Relaxed structures: LaSe

In LaSe, every Se atom was replaced by S or Te. Each began in the structure of LaSe, and the atoms and the lattice relaxed within its symmetry.

LaS (Fm-3m), held on the lattice of LaSe, relaxed in PBEsol (VASP):
{"group": "Fm-3m", "cell": {"a": 6.019}, "sites": [["La", "4a", 0, 0, 0], ["S", "4b", 0, 0, 0.5]]}

LaS (Fm-3m), held on the lattice of LaSe, relaxed in r2SCAN (VASP):
{"group": "Fm-3m", "cell": {"a": 6.103}, "sites": [["La", "4a", 0, 0, 0], ["S", "4b", 0, 0, 0.5]]}

LaS (Fm-3m), held on the lattice of LaSe, relaxed in PBE (CP2K):
{"group": "Fm-3m", "cell": {"a": 6.122}, "sites": [["La", "4a", 0, 0, 0], ["S", "4b", 0, 0, 0.5]]}
